Computed properties of Bi3SbTe3 (P21/m)

This crystal was modelled from Bi3SbSe3 (P21/m) by replacing Se by Te.

Method
HSE06: hybrid DFT (VASP), gave the structure
r2SCAN: meta-GGA DFT (VASP), relaxed for itself
PET-OMAD-S: machine-learned potential, relaxed for itself

Computing times, on virtual CPUs of a shared Intel Xeon server
Method | k-points | One run
HSE06 (VASP) | 2×3×1 | 6.9 min on 8 CPUs
r2SCAN (VASP) | 3×6×2 | 6.2 min on 4 CPUs
TPSS (VASP) | 3×6×2 | 13 min on 1 CPU
ωB97X (VASP) | 2×3×1 | 6.4 min on 8 CPUs
PET-OMAD-S | n/a | under 1 s on 1 CPU
One run is the wall time to compute the 14-atom cell from scratch, at fixed geometry with those k-points, plus any analysis of its bands, orbitals and charges, which differs between methods. Semilocal runs correct the energies, forces and stresses of HSE06 (VASP) for a coarse k-mesh, and a single run's time leaves them out.

Spin-orbit coupling is left out of the properties listed below, though the crystal holds Bi, Sb and Te. The HSE06 k-mesh is coarse, which can put its gap about 0.1 eV off.

Structure
The crystal is monoclinic (P21/m). Its primitive cell in extended XYZ format, in Å:
14
Lattice="9.2013 0 0.5954 0 4.4195 0 0.2986 0 12.8395" pbc="T T T"
Te 1.604 3.315 11.421
Te 7.896 1.105 2.014
Te 0.97 3.315 4.904
Te 8.53 1.105 8.531
Te 5.403 3.315 5.104
Te 4.097 1.105 8.331
Sb 6.145 3.315 11.532
Sb 3.355 1.105 1.903
Bi 1.31 3.315 1.987
Bi 8.19 1.105 11.448
Bi 5.89 3.315 2.255
Bi 3.61 1.105 11.18
Bi 6.363 3.315 8.504
Bi 3.137 1.105 4.931

Properties
Property | Method and value
Band gap (eV) | HSE06 gives 0.78, r2SCAN gives 0.63
Formation energy (eV/atom) | HSE06 gives −0.127, r2SCAN gives −0.128, PET-OMAD-S gives −0.088
Volume per atom (Å³) | HSE06 gives 37.24, r2SCAN gives 37.59, PET-OMAD-S gives 34.59

In HSE06 the gap is indirect. ωB97X typically makes a semiconductor's gap 4.2 eV too wide. The hybrid ωB97X in the program VASP disagrees on the band gap, giving 4.17 eV. PBEsol in the program VASP disagrees on the band gap, giving 0.27 eV. The tight-binding model GFN1-xTB has no result, as it relaxes the crystal to another structure.

Stability
At 0 K, PET-OMAD-S finds it unstable, with imaginary vibration at the zone centre (down to 38i cm⁻¹).